SrCuSn (P63/mmc)

This crystal was modelled from SrCuGe (P63/mmc) by replacing Ge by Sn.

The DFT code relaxed the cell in r2SCAN, with the DFT code's soft PAW datasets, plane waves to 500 eV, Gaussian smearing of 0.1 eV. A copy was also relaxed with the hybrid HSE06.

Computing times, on virtual CPUs of a shared AMD EPYC server
Method | k-points | One run
r2SCAN | 10×10×4 | 45 s on 1 CPU
r2SCAN+D3(BJ)-ATM | 10×10×4 | 34 s on 1 CPU
HSE03 | 8×8×3 | 41 s on 4 CPUs
HSE06 | 8×8×3 | 38 s on 4 CPUs
One run is the wall time to compute the 6-atom cell from scratch, at fixed geometry with those k-points, plus any analysis of its bands, orbitals and charges, which differs between methods.

The plasma energy is the unscreened one, from the bands' slopes on the Fermi surface, which was sampled on a fine grid of its own, and not on the k-mesh. It is not the plasmon's energy, which is shifted by transitions between bands. Among metals that have been measured, Drude fits to optical data mostly come within 10% of such values for simple and noble metals. They are up to about 40% lower for transition metals and their compounds, and lower still for strongly correlated ones. The mean over directions is a root mean square, and can be far from the value in any one direction: here the values in the basal plane and along c differ by a factor of up to 4.4. The resistivity is only the part that phonons cause in a perfect, ordered crystal, by the Boltzmann equation with harmonic phonons and no thermal expansion. In tests, half of 74 compounds measured 1.1 to 2 times r2SCAN's value, or 1.2 to 2.1 times PBEsol's, in part from their defects. A quarter measured more, carbides often several times as much, and a few about a third less than was computed. The mean over directions is the inverse of the mean conductivity, and is near a polycrystal's value. HSE06 tends to make a metal's bands too wide and its moments too large, so a GGA is often nearer to measurement.

The crystal is hexagonal (P63/mmc). Its primitive cell in POSCAR format:
SrCuSn
1.0
4.4284 0 0
-2.2142 3.8351 0
0 0 9.6252
Cu Sn Sr
2 2 2
Direct
0.3333 0.6667 0.25
0.6667 0.3333 0.75
0.3333 0.6667 0.75
0.6667 0.3333 0.25
0 0 0
0 0 0.5

Formation energy (eV/atom): r2SCAN gives −0.448, HSE06 gives −0.426
Volume per atom (Å³): r2SCAN gives 27.24, HSE06 gives 27.72
Resistivity from phonons at 300 K (mean over directions), in μΩ cm: r2SCAN gives 32.7
Drude plasma energy (mean over directions), in eV: r2SCAN gives 4.57

It has no band gap in r2SCAN. It has none in HSE03 or HSE06 either. PBEsol in a DFT program disagrees on the resistivity from phonons at 300 K (mean over directions), giving 45.8 μΩ cm.

At 0 K, r2SCAN finds no imaginary vibration in a supercell of 192 atoms.